Orthorhombic Pr2NiC4 from first principles

The starting structure is that of Lu2FeC4 (Ibam), with Lu replaced by Pr, and Fe replaced by Ni.

VASP relaxed the atoms and the lattice in PBE, with PBE PAW potentials (C, Ni_pv, Pr_3), a 520 eV cutoff, Gaussian smearing of 0.1 eV and 6×6×6 k-points along the computed cell's own vectors. The spins are collinear and spin–orbit coupling is left out, so no moment has an orbital part. An atom's moment is the part within a sphere round it, so the atoms' moments needn't add up to the cell's.

Computing times, on virtual CPUs of a shared Intel Xeon server
Method | k-points | Work | Runs | Total CPU time
PBE (VASP) | 6×6×6 | 1 cell of 14 atoms, relaxed | 7 | 6.8 h
A total includes any relaxation, mostly from another method's geometry, and further runs for band edges, spin states, other properties or references, whose cells and meshes can differ.

The 4f electrons of Pr are frozen in the core, as in Pr³⁺, so no computed moment includes theirs. By Hund's rules the free ion has 3.2 μB, from spin and orbit together, and a crystal's field can lower that. The PBE formation energy is against the pure elements, each relaxed by the same method, and has no fitted corrections. In a test on known compounds, such values lay typically 0.05 eV per atom from measured enthalpies, and over 0.18 in one case of ten. It doesn't show whether the crystal is stable against other compounds.

The crystal is orthorhombic (Ibam). Its 14-atom cell in JSON:
{"lattice_angstrom": [[-3.756, 5.1938, 2.6537], [3.756, -5.1938, 2.6537], [3.756, 5.1938, -2.6537]], "species": ["C", "C", "C", "C", "C", "C", "C", "C", "Ni", "Ni", "Pr", "Pr", "Pr", "Pr"], "fractional": [[0.6222, 0.1637, 0.7859], [0.3778, 0.8363, 0.2141], [0.1222, 0.3363, 0.4585], [0.8778, 0.6637, 0.5415], [0.5817, 0.3327, 0.9144], [0.4183, 0.6673, 0.0856], [0.0817, 0.1673, 0.249], [0.9183, 0.8327, 0.751], [0.75, 0.75, 0.0], [0.25, 0.25, 0.0], [0.8566, 0.3283, 0.1849], [0.1434, 0.6717, 0.8151], [0.3566, 0.1717, 0.5283], [0.6434, 0.8283, 0.4717]]}

Spin moments in μB, without the 4f electrons of Pr, in the same order of atoms:
PBE: 0.00 0.00 0.00 0.00 0.00 0.00 0.00 0.00 0.00 0.00 0.00 0.00 0.00 0.00

Net spin moment of the 14-atom cell, without the 4f electrons of Pr: PBE gives 0.00 μB
Formation energy: PBE gives −0.135 eV/atom
Volume: PBE gives 14.79 Å³ per atom

In PBE the state given has no atom with a moment of 0.1 μB or more, and no gap or one of under 0.1 eV. Its spins started with sizes of 1.5 μB on Ni. The crystal was first relaxed from a start with parallel spins, and two other patterns of signs were then tried at that geometry. Both ended with much the same moments as the first. An order that wasn't tried may lie lower. The relaxation kept the symmetry of the atoms and their starting spins. Any distortions of under 0.02 Å were then averaged out.